Relaxed structures: W3Cr2

In W3Cr2, every W atom was replaced by Nb, Mo or Re. Each began in the structure of W3Cr2, and the atoms and the lattice relaxed within its symmetry.

W3Cr2 (P4/mmm), relaxed in PBEsol (VASP):
{"group": "P4/mmm", "cell": {"a": 3.031, "c": 15.17}, "sites": [["Cr", "2h", 0.5, 0.5, 0.0981], ["Cr", "2h", 0.5, 0.5, 0.2942], ["W", "1a", 0, 0, 0], ["W", "1d", 0.5, 0.5, 0.5], ["W", "2g", 0, 0, 0.1958], ["W", "2g", 0, 0, 0.392]]}

W3Cr2 (P4/mmm), relaxed in mBEEF (VASP):
{"group": "P4/mmm", "cell": {"a": 3.019, "c": 15.095}, "sites": [["Cr", "2h", 0.5, 0.5, 0.0982], ["Cr", "2h", 0.5, 0.5, 0.295], ["W", "1a", 0, 0, 0], ["W", "1d", 0.5, 0.5, 0.5], ["W", "2g", 0, 0, 0.1962], ["W", "2g", 0, 0, 0.3926]]}

Nb3Cr2 (P4/mmm), relaxed in PBEsol (VASP):
{"group": "P4/mmm", "cell": {"a": 3.091, "c": 15.652}, "sites": [["Cr", "2h", 0.5, 0.5, 0.0973], ["Cr", "2h", 0.5, 0.5, 0.2934], ["Nb", "1a", 0, 0, 0], ["Nb", "1d", 0.5, 0.5, 0.5], ["Nb", "2g", 0, 0, 0.1938], ["Nb", "2g", 0, 0, 0.3874]]}

Nb3Cr2 (P4/mmm), relaxed in mBEEF (VASP):
{"group": "P4/mmm", "cell": {"a": 3.092, "c": 15.693}, "sites": [["Cr", "2h", 0.5, 0.5, 0.0973], ["Cr", "2h", 0.5, 0.5, 0.2935], ["Nb", "1a", 0, 0, 0], ["Nb", "1d", 0.5, 0.5, 0.5], ["Nb", "2g", 0, 0, 0.1933], ["Nb", "2g", 0, 0, 0.3862]]}

Mo3Cr2 (P4/mmm), relaxed in mBEEF (VASP):
{"group": "P4/mmm", "cell": {"a": 3.017, "c": 15.068}, "sites": [["Cr", "2h", 0.5, 0.5, 0.0982], ["Cr", "2h", 0.5, 0.5, 0.2953], ["Mo", "1a", 0, 0, 0], ["Mo", "1d", 0.5, 0.5, 0.5], ["Mo", "2g", 0, 0, 0.1965], ["Mo", "2g", 0, 0, 0.3931]]}

Re3Cr2 (P4/mmm), unstable to distortion according to a learned potential, relaxed in PBEsol (VASP):
{"group": "P4/mmm", "cell": {"a": 2.959, "c": 15.153}, "sites": [["Cr", "2h", 0.5, 0.5, 0.0978], ["Cr", "2h", 0.5, 0.5, 0.2891], ["Re", "1a", 0, 0, 0], ["Re", "1d", 0.5, 0.5, 0.5], ["Re", "2g", 0, 0, 0.1953], ["Re", "2g", 0, 0, 0.3882]]}

Re3Cr2 (P4/mmm), unstable to distortion according to a learned potential, relaxed in mBEEF (VASP):
{"group": "P4/mmm", "cell": {"a": 2.943, "c": 14.968}, "sites": [["Cr", "2h", 0.5, 0.5, 0.098], ["Cr", "2h", 0.5, 0.5, 0.2934], ["Re", "1a", 0, 0, 0], ["Re", "1d", 0.5, 0.5, 0.5], ["Re", "2g", 0, 0, 0.1955], ["Re", "2g", 0, 0, 0.3875]]}

Nb3Cr2 (P4/mmm), held on the lattice of W3Cr2, relaxed in r2SCAN (VASP):
{"group": "P4/mmm", "cell": {"a": 3.047, "c": 15.243}, "sites": [["Cr", "2h", 0.5, 0.5, 0.0976], ["Cr", "2h", 0.5, 0.5, 0.2938], ["Nb", "1a", 0, 0, 0], ["Nb", "1d", 0.5, 0.5, 0.5], ["Nb", "2g", 0, 0, 0.1942], ["Nb", "2g", 0, 0, 0.3882]]}

Nb3Cr2 (P4/mmm), held on the lattice of W3Cr2, relaxed in PBEsol (VASP):
{"group": "P4/mmm", "cell": {"a": 3.031, "c": 15.17}, "sites": [["Cr", "2h", 0.5, 0.5, 0.0976], ["Cr", "2h", 0.5, 0.5, 0.2938], ["Nb", "1a", 0, 0, 0], ["Nb", "1d", 0.5, 0.5, 0.5], ["Nb", "2g", 0, 0, 0.1944], ["Nb", "2g", 0, 0, 0.389]]}

Nb3Cr2 (P4/mmm), held on the lattice of W3Cr2, relaxed in mBEEF (VASP):
{"group": "P4/mmm", "cell": {"a": 3.019, "c": 15.095}, "sites": [["Cr", "2h", 0.5, 0.5, 0.0977], ["Cr", "2h", 0.5, 0.5, 0.2939], ["Nb", "1a", 0, 0, 0], ["Nb", "1d", 0.5, 0.5, 0.5], ["Nb", "2g", 0, 0, 0.1943], ["Nb", "2g", 0, 0, 0.3885]]}
